Relaxed structures: PdCu8

The outermost plane of Cu on both faces of a (100) film of PdCu8 was replaced by Zn, Ag or Au. The film has 27 atoms in its cell. They relaxed, at the in-plane lattice that an earlier step gave it.

A (100) film of PdCu8, about 12 Å thick ({110} on the underlying cubic axes), relaxed in PBEsol:
27
Lattice="7.6403 0 0 0 3.6107 0 0 0 23.2453" pbc="T T F"
Cu 0 0 6.645
Cu 2.48 0 6.613
Cu 5.16 0 6.613
Cu 1.242 1.805 7.774
Pd 3.82 1.805 7.754
Cu 6.399 1.805 7.774
Cu 0 0 9.066
Cu 2.525 0 9.108
Cu 5.116 0 9.108
Cu 1.306 1.805 10.318
Cu 6.335 1.805 10.318
Cu 3.82 1.805 10.37
Pd 0 0 11.623
Cu 2.573 0 11.623
Cu 5.067 0 11.623
Cu 1.306 1.805 12.928
Cu 3.82 1.805 12.876
Cu 6.335 1.805 12.928
Cu 2.525 0 14.138
Cu 5.116 0 14.138
Cu 0 0 14.179
Cu 1.242 1.805 15.471
Pd 3.82 1.805 15.491
Cu 6.399 1.805 15.471
Cu 0 0 16.6
Cu 2.48 0 16.633
Cu 5.16 0 16.633

A (100) film of PdCu8, about 12 Å thick ({110} on the underlying cubic axes), with Zn for the outermost Cu, relaxed in PBEsol:
27
Lattice="7.6403 0 0 0 3.6107 0 0 0 23.0201" pbc="T T F"
Zn 0 0 6.421
Zn 2.497 0 6.425
Zn 5.143 0 6.425
Pd 3.82 1.805 7.596
Cu 1.24 1.805 7.662
Cu 6.401 1.805 7.662
Cu 0 0 8.96
Cu 2.533 0 9.024
Cu 5.107 0 9.024
Cu 1.302 1.805 10.201
Cu 6.338 1.805 10.201
Cu 3.82 1.805 10.25
Pd 0 0 11.51
Cu 2.578 0 11.51
Cu 5.063 0 11.51
Cu 1.302 1.805 12.819
Cu 3.82 1.805 12.77
Cu 6.338 1.805 12.819
Cu 2.533 0 13.996
Cu 5.107 0 13.996
Cu 0 0 14.061
Cu 1.24 1.805 15.358
Pd 3.82 1.805 15.424
Cu 6.401 1.805 15.358
Zn 0 0 16.599
Zn 2.497 0 16.595
Zn 5.143 0 16.595

A (100) film of PdCu8, about 12 Å thick ({110} on the underlying cubic axes), with Ag for the outermost Cu, relaxed in PBEsol:
27
Lattice="7.6403 0 0 0 3.6107 0 0 0 23.0201" pbc="T T F"
Ag 2.532 0 6.12
Ag 5.108 0 6.12
Ag 0 0 6.264
Cu 1.258 1.805 7.697
Pd 3.82 1.805 7.691
Cu 6.382 1.805 7.697
Cu 0 0 8.938
Cu 2.523 0 8.981
Cu 5.117 0 8.981
Cu 1.306 1.805 10.204
Cu 6.334 1.805 10.204
Cu 3.82 1.805 10.267
Pd 0 0 11.51
Cu 2.571 0 11.51
Cu 5.07 0 11.51
Cu 1.306 1.805 12.816
Cu 3.82 1.805 12.753
Cu 6.334 1.805 12.816
Cu 2.523 0 14.039
Cu 5.117 0 14.039
Cu 0 0 14.082
Cu 1.258 1.805 15.323
Pd 3.82 1.805 15.329
Cu 6.382 1.805 15.323
Ag 0 0 16.756
Ag 2.532 0 16.9
Ag 5.108 0 16.9

A (100) film of PdCu8, about 12 Å thick ({110} on the underlying cubic axes), with Au for the outermost Cu, relaxed in PBEsol:
27
Lattice="7.6403 0 0 0 3.6107 0 0 0 23.0201" pbc="T T F"
Au 2.535 0 6.124
Au 5.105 0 6.124
Au 0 0 6.257
Cu 1.264 1.805 7.664
Pd 3.82 1.805 7.712
Cu 6.376 1.805 7.664
Cu 0 0 8.932
Cu 2.525 0 8.993
Cu 5.115 0 8.993
Cu 1.3 1.805 10.19
Cu 6.34 1.805 10.19
Cu 3.82 1.805 10.272
Pd 0 0 11.51
Cu 2.566 0 11.51
Cu 5.074 0 11.51
Cu 3.82 1.805 12.749
Cu 1.3 1.805 12.83
Cu 6.34 1.805 12.83
Cu 2.525 0 14.028
Cu 5.115 0 14.028
Cu 0 0 14.088
Pd 3.82 1.805 15.308
Cu 1.264 1.805 15.356
Cu 6.376 1.805 15.356
Au 0 0 16.763
Au 2.535 0 16.896
Au 5.105 0 16.896
